Relaxed structures: ZnF2

Biaxial strain was applied to ZnF2 in the (001) plane. Positive strain is tensile. The atoms and the rest of the lattice relaxed, so that the only stress is the imposed one.

ZnF2 (P42/mnm), +0.8% biaxial strain in the (001) plane, relaxed in PBE (VASP):
{"group": "P4_2/mnm", "cell": {"a": 4.841, "c": 3.162}, "sites": [["F", "4f", 0.1954, 0.8046, 0.5], ["Zn", "2a", 0, 0, 0]]}

ZnF2 (P42/mnm), +1.6% biaxial strain in the (001) plane, relaxed in PBE (VASP):
{"group": "P4_2/mnm", "cell": {"a": 4.88, "c": 3.141}, "sites": [["F", "4f", 0.195, 0.805, 0.5], ["Zn", "2a", 0, 0, 0]]}

ZnF2 (P42/mnm), +2.4% biaxial strain in the (001) plane, relaxed in PBE (VASP):
{"group": "P4_2/mnm", "cell": {"a": 4.918, "c": 3.122}, "sites": [["F", "4f", 0.1943, 0.8057, 0.5], ["Zn", "2a", 0, 0, 0]]}

ZnF2 (P42/mnm), +2.4% biaxial strain in the (001) plane, other dimensions held, relaxed in PBE (VASP):
{"group": "P4_2/mnm", "cell": {"a": 4.918, "c": 3.185}, "sites": [["F", "4f", 0.1932, 0.8068, 0.5], ["Zn", "2a", 0, 0, 0]]}
